Orthorhombic Cr2Ni2AgAu3 from first principles

This crystal was derived from CrPdAu2 (P4/mmm) by replacing 25% of the Au by Ag in an ordered pattern, then replacing Pd by Ni.

The DFT code relaxed the cell in r2SCAN, with the DFT code's soft PAW datasets, plane waves to 500 eV, Gaussian smearing of 0.1 eV. A copy was also relaxed with the hybrid HSE06 and PBEsol.

Computing times, on virtual CPUs of a shared AMD EPYC server
Method | k-points | One run
r2SCAN | 9×9×9 | 2.9 min on 2 CPUs
PBEsol | 9×9×9 | 2.4 min on 1 CPU
r2SCAN+rVV10 | 9×9×9 | 84 s on 2 CPUs
HSE06 | 7×7×7 | 85 s on 16 CPUs
PBEsol+DMFT (w2dynamics) | 8×8×8 | not given
One run is the wall time to compute the 8-atom cell from scratch, at fixed geometry with those k-points, plus any analysis of its bands, orbitals and charges, which differs between methods. DMFT's k-points and times are for primitive cells, which can have fewer atoms, and one run covers its bands and all the iterations of its loop.

HSE06 tends to make a metal's bands too wide and its moments too large, so a GGA is often nearer to measurement. Bulk Cr2Ni2AgAu3 was computed with parallel spins. At its relaxed geometry under PBEsol, the lower of two antiparallel starts ends about 40 meV per magnetic atom higher, and no other order was tried.

The crystal is orthorhombic (Fmmm). Its primitive cell in extended XYZ format, in Å:
8
Lattice="-3.9489 3.9794 0 -3.9489 -3.9794 0 3.9489 0 3.8196" pbc="T T T"
Cr 0 0 0
Cr -3.949 0 0
Ni -1.974 -1.99 0
Ni -1.974 1.99 0
Ag 0 1.99 1.91
Au 0 -1.99 1.91
Au 1.974 0 1.91
Au -1.974 0 1.91

At 0 K, the machine-learned potential MACE-MPA-0 finds no imaginary vibration in a supercell of 64 atoms. In r2SCAN it is unstable against its elements.

Property | Method and value
Formation energy (eV/atom) | r2SCAN gives 0.083, PBEsol gives 0.189
Spin moment per atom (μB) | r2SCAN gives 1.06, HSE06 gives 1.41, PBEsol gives 1.02
Volume per atom (Å³) | r2SCAN gives 15.01, PBEsol gives 14.52
Bulk modulus (GPa) | r2SCAN gives 145, PBEsol gives 166

It has no band gap in r2SCAN, and the states at the Fermi level are mainly Ni d and Cr d. It has none in HSE06 either. Dynamical mean-field theory (PBEsol+DMFT in w2dynamics; U = 4.5 eV and J = 0.7 eV on Cr d; U = 8.5 eV and J = 0.93 eV on Ni d) describes the paramagnet at 600 K. Such results depend on U and J. The paramagnet is a metal whose carriers scatter off the localised d electrons of Cr, so no mass enhancement is given. It has unscreened d moments of up to 4.3 μB.